HfAgCu (P4/nmm)

HfAgCu was derived from HfPdCu (P4/nmm) by replacing Pd by Ag.

Structure relaxed by r2SCAN in our DFT code. Relaxed separately: the hybrid HSE06 (our DFT code).

Computing times, on virtual CPUs of a shared AMD EPYC server
Method | k-points | One run
r2SCAN (our DFT code) | 10×10×4 | 41 s on 1 CPU
TPSS (VASP) | 10×10×4 | not given
TM (VASP) | 10×10×4 | not given
HSE06 (our DFT code) | 8×8×3 | 46 s on 4 CPUs
HSE12+SOC (our DFT code) | 8×8×3 | 2.5 min on 12 CPUs
One run is the wall time to compute the 6-atom cell from scratch, at fixed geometry with those k-points, plus any analysis of its bands, orbitals and charges, which differs between methods.

The plasma energy is the unscreened one, from the bands' slopes on the Fermi surface, which was sampled on a fine grid of its own, and not on the k-mesh. It is not the plasmon's energy, which is shifted by transitions between bands. Among metals that have been measured, Drude fits to optical data mostly come within 10% of such values for simple and noble metals. They are up to about 40% lower for transition metals and their compounds, and lower still for strongly correlated ones. The mean over directions is a root mean square, and can be far from the value in any one direction: here the values in the basal plane and along c differ by a factor of up to 1.6. Spin-orbit coupling can matter with Hf: in tests on metals with 5d elements, it lowered the plasma energy by 5% typically and 17% at most. The product ρλ of resistivity and mean free path follows from the Fermi surface alone, which was sampled on a fine grid of its own, and not on the k-mesh. It assumes one mean free path λ for all electrons, and gives neither ρ nor λ by itself. The smaller it is, the less resistivity a thin film's or wire's surfaces add. As a guide to real films it is rough: among metals that have been measured, fits to resistivity against thickness match it for some, and are larger for most, at times tenfold. The mean over directions is a harmonic one, and can be far from the value in any one direction: here the values in the basal plane and along c differ by a factor of up to 3.1. Spin-orbit coupling can matter with Hf: in tests on W and Pt, it raised ρλ by 10 to 25%. HSE06 tends to make a metal's bands too wide and its moments too large, so a GGA is often nearer to measurement.

Property | Method and value
Formation energy (eV/atom) | r2SCAN gives −0.027, HSE06 gives −0.006
Volume per atom (Å³) | r2SCAN gives 16.66, HSE06 gives 16.95
Drude plasma energy (mean over directions), in eV | r2SCAN gives 3.12
Resistivity times mean free path, ρλ (mean over directions), in 10⁻¹⁶ Ω m² | r2SCAN gives 21.4

It has no band gap in r2SCAN, and the states at the Fermi level are mainly Hf d. It has none in HSE06 either.

At 0 K, PBEsol in our DFT code finds an imaginary vibration in a supercell of 192 atoms, which may only come from too few k-points.

The crystal is tetragonal (P4/nmm). Its primitive cell in POSCAR format:
HfAgCu
1.0
3.3891 0 0
0 3.3891 0
0 0 8.7049
Cu Ag Hf
2 2 2
Direct
0.5 0 0.9287
0 0.5 0.0713
0.5 0 0.5834
0 0.5 0.4166
0.5 0 0.2324
0 0.5 0.7676